Y4SnPTe2 (Imma)

This crystal was derived from Y4SnPTe2 (P2/m) by rearranging the P and Te atoms into a pattern of space group C2/m.

We optimised the atoms and lattice with plane-wave r2SCAN in our DFT code, keeping the symmetry. For comparison we relaxed it with PBEsol (our DFT code) and the machine-learned potential MACE-MPA-0.

Computing times, on virtual CPUs of a shared AMD EPYC server
Method | k-points | One run
r2SCAN (our DFT code) | 5×5×5 | 2.1 min on 2 CPUs
r2SCAN (VASP) | 5×5×5 | not given
PBEsol (our DFT code) | 5×5×5 | 3.6 min on 1 CPU
MVS (VASP) | 5×5×5 | not given
r2SCAN+SOC (our DFT code) | 5×5×5 | 90 s on 6 CPUs
HSE06 (our DFT code) | 5×5×5 | 2.4 min on 12 CPUs
HSEsol (our DFT code) | 5×5×5 | 97 s on 12 CPUs
MACE-MPA-0 | n/a | under 1 s on 1 CPU
One run is the wall time to compute the 16-atom cell from scratch, at fixed geometry with those k-points, plus any analysis of its bands, orbitals and charges, which differs between methods.

The formation energy's elemental references include orthorhombic P. The density of states is a broadened average over interpolated bands, and can be 20% or more from the value at the Fermi level itself.

The crystal is orthorhombic (Imma). Its primitive cell in extended XYZ format, in Å:
16
Lattice="0 -8.6002 0 7.4545 -4.3001 -0.0175 -2.4737 4.3001 7.0321" pbc="T T T"
P 3.727 -6.45 -0.009
P -1.237 2.15 3.516
Te 3.727 -2.15 -0.009
Te -1.237 -2.15 3.516
Te 2.49 0 3.507
Te 2.49 -4.3 3.507
Y -0.047 0 5.309
Y -0.047 -4.3 5.309
Y 5.028 -8.6 1.706
Y 5.028 -4.3 1.706
Y 1.203 -6.45 1.694
Y 1.193 -2.15 1.68
Y 3.788 -6.45 5.334
Y 3.778 -2.15 5.321
Sn 0 0 0
Sn 0 -4.3 0

At 0 K, PBEsol finds no imaginary vibration at the zone centre. In r2SCAN another ordering, of space group P2/m, lies 74 meV/atom lower.

Method | Formation energy (eV/atom) | Volume per atom (Å³) | Bulk modulus (GPa) | Density of states within 0.4 eV of E_F (states/eV per atom)
r2SCAN | −1.459 | 28.15 | n/a | 0.26
PBEsol | −1.285 | 26.94 | 69 | 0.29
MACE-MPA-0 | −1.247 | 28.19 | 60 | n/a

It has no band gap in r2SCAN, and the states at the Fermi level are mainly Y d. It has none in HSE06 or HSEsol either.